EuB2S4 (P21/c)

The starting structure is Materials Project mp-510243.

VASP relaxed the atoms and the lattice in PBE+U, with PBE PAW potentials (B, S, Eu), a 520 eV cutoff, Gaussian smearing of 0.05 eV, U = 6 eV on Eu f and 4×2×4 k-points along the computed cell's own vectors. The spins are collinear and spin–orbit coupling is left out, so no moment has an orbital part. An atom's moment is the part within a sphere round it, so the atoms' moments needn't add up to the cell's. In a test, a search of spin orders like the one below ended with antiparallel spins for three in four known antiferromagnets, and with parallel ones for seven in eight ferromagnets.

Computing times, on virtual CPUs of a shared Intel Xeon server
Method | k-points | Work | Runs | Total CPU time
PBE+U (VASP) | 4×2×4 | 1 cell of 28 atoms, relaxed | 7 | 16 h
A total includes any relaxation, mostly from another method's geometry, and further runs for band edges, spin states, other properties or references, whose cells and meshes can differ.

The PBE+U formation energy is against the pure elements, each relaxed by the same method. It includes the fitted corrections of Wang et al. (2021) that the Materials Project uses: −0.503 eV for each S. In a test on known compounds, such values lay typically 0.05 eV per atom from measured enthalpies, and over 0.18 in one case of ten. It doesn't show whether the crystal is stable against other compounds.

The crystal is monoclinic (P21/c). Its 28-atom cell in extended XYZ format, in Å:
28
Lattice="6.4986 0 0.0329 0 14.2103 0 -2.0728 0 5.7757" pbc="T T T"
B 1.093 3.871 1.877
B 4.369 10.976 1.044
B 3.333 10.34 3.932
B 0.056 3.234 4.765
B 2.884 5.917 0.424
B 2.578 13.022 2.496
B 1.542 8.294 5.384
B 1.847 1.189 3.312
S 1.735 5.69 1.944
S 3.728 12.795 0.977
S 2.691 8.52 3.865
S 0.698 1.415 4.831
S -0.501 3.701 2.956
S 3.89 10.806 5.741
S 4.927 10.509 2.853
S 0.535 3.404 0.068
S 4.475 7 0.821
S 0.987 14.106 2.1
S -0.049 7.21 4.987
S 3.438 0.105 3.709
S 2.518 2.784 2.563
S 2.944 9.889 0.358
S 1.907 11.426 3.246
S 1.482 4.321 5.451
Eu 3.811 5.631 4.059
Eu -0.422 12.737 4.637
Eu 0.614 8.579 1.749
Eu 4.848 1.474 1.171

Spin moments in μB, in the same order of atoms:
PBE+U: 0.00 0.00 0.00 0.00 0.00 0.00 0.00 0.00 −0.02 −0.02 −0.02 −0.02 −0.02 −0.02 −0.02 −0.02 −0.01 −0.01 −0.01 −0.01 −0.01 −0.01 −0.01 −0.01 6.74 6.74 6.74 6.74

Net spin moment of the 28-atom cell: PBE+U gives 28.00 μB
Formation energy: PBE+U gives −1.222 eV/atom
Volume: PBE+U gives 19.08 Å³ per atom

In PBE+U the state given has parallel spins, and a gap at the computed k-points. Its spins started with sizes of 7 μB on Eu. The crystal was first relaxed from a start with parallel spins, and two other patterns of signs were then tried at that geometry. The first state is the one given. The nearest other had antiparallel spins that cancel, and lay within 1 meV per atom of Eu of it, above or below. So small a difference leaves the true order open. The relaxation kept the symmetry of the atoms and their starting spins. Any distortions of under 0.02 Å were then averaged out.